Relaxed structures: Nb2O5

The crystal structure of Nb2O5 was changed from Pbam to P21/m, C2/m or Pmmn. The composition was held, and the atoms and the lattice relaxed within each structure's symmetry.

Nb2O5 (Pbam), relaxed in PBE+D3(BJ) (VASP):
{"group": "Pbam", "cell": {"a": 5.559, "b": 11.96, "c": 3.526}, "sites": [["Nb", "4g", 0.1811, 0.1367, 0], ["O", "2a", 0, 0, 0], ["O", "4g", 0.0653, 0.7657, 0], ["O", "4h", 0.1954, 0.6066, 0.5]]}

Nb2O5 (C2/m), unstable to distortion according to a learned potential, relaxed in PBE+D3(BJ) (VASP):
{"group": "C2/m", "cell": {"a": 11.858, "b": 3.108, "c": 5.354, "beta": 95.46}, "sites": [["Nb", "4i", 0.1412, 0, 0.3562], ["O", "2c", 0, 0, 0.5], ["O", "4i", 0.1173, 0.5, 0.1461], ["O", "4i", 0.1903, 0.5, 0.6219]]}
